Relaxed structures: Sn2HfGeN4

In Sn2HfGeN4, one Ge atom in 4 was replaced by V or In. All runs used one cell of 32 atoms, in which the atoms and the lattice relaxed.

Sn2HfGeN4 (Cm), relaxed in PBE (Quantum ESPRESSO):
{"group": "Cm", "cell": {"a": 9.539, "b": 5.902, "c": 5.344, "beta": 122.45}, "sites": [["Ge", "2a", 0.1173, 0.5, 0.611], ["Hf", "2a", 0.3842, 0, 0.8814], ["N", "2a", 0.1195, 0.5, 0.9588], ["N", "2a", 0.3963, 0, 0.2752], ["N", "4b", 0.244, 0.2613, 0.5834], ["Sn", "2a", 0.1367, 0, 0.2064], ["Sn", "2a", 0.3579, 0.5, 0.4004]]}

V substituting for Ge in Sn2HfGeN4 (Cm), 1 in 4, spin-polarized, relaxed in PBE (Quantum ESPRESSO):
32
Lattice="-2.8827 5.9131 4.5035 -2.8827 -5.9131 4.5035 9.5298 0 0.0201" pbc="T T T"
Sn 0.643 0 0.918
N 2.96 0 1.301
Sn 6.982 0 1.79
N 0.635 -1.547 2.626
N 5.382 -1.426 2.607
N 5.382 1.426 2.607
N 0.635 1.547 2.626
Ge -0.641 -2.965 2.756
V 4.126 0 2.761
Ge -0.641 2.965 2.756
Hf 1.166 0 3.948
Hf 5.884 -2.938 3.98
Hf 5.884 2.938 3.98
N -1.627 -2.964 4.319
N 3.194 0 4.341
N -1.627 2.964 4.319
Sn 2.617 -2.912 5.438
Sn -2.138 0 5.442
Sn 2.617 2.912 5.438
N 0.126 0 5.713
N 4.875 -2.925 5.761
N 4.875 2.925 5.761
Sn -0.623 -2.969 6.319
Sn -0.623 2.969 6.319
Sn 4.157 0 6.408
N -2.227 -1.542 7.151
N 2.522 -1.409 7.166
N 2.522 1.409 7.166
N -2.227 1.542 7.151
Ge 1.227 0 7.256
Hf -1.8 0 8.508
N 0.23 0 8.809

In substituting for Ge in Sn2HfGeN4 (Cm), 1 in 4, relaxed in PBE (Quantum ESPRESSO):
32
Lattice="-2.9175 5.929 4.5461 -2.9175 -5.929 4.5461 9.6174 0 0.0023" pbc="T T T"
Sn 0.65 0 0.948
N 2.829 0 1.02
Sn 7.04 0 1.796
N 0.617 -1.549 2.648
N 5.638 -1.497 2.614
N 0.617 1.549 2.648
N 5.638 1.497 2.614
Ge -0.639 -2.998 2.761
In 4.065 0 2.793
Ge -0.639 2.998 2.761
Hf 5.992 -2.982 4.014
Hf 5.992 2.982 4.014
Hf 1.034 0 4.052
N -1.602 -3.01 4.345
N -1.602 3.01 4.345
N 2.976 0 4.577
Sn 2.67 -2.91 5.507
Sn -2.202 0 5.492
Sn 2.67 2.91 5.507
N 4.944 -2.84 5.782
N 0.054 0 5.85
N 4.944 2.84 5.782
Sn -0.658 -3.012 6.348
Sn -0.658 3.012 6.348
Sn 4.102 0 6.437
N -2.238 -1.555 7.16
N 2.508 -1.412 7.25
N 2.508 1.412 7.25
N -2.238 1.555 7.16
Ge 1.223 0 7.354
Hf -1.792 0 8.503
N 0.24 0 8.927
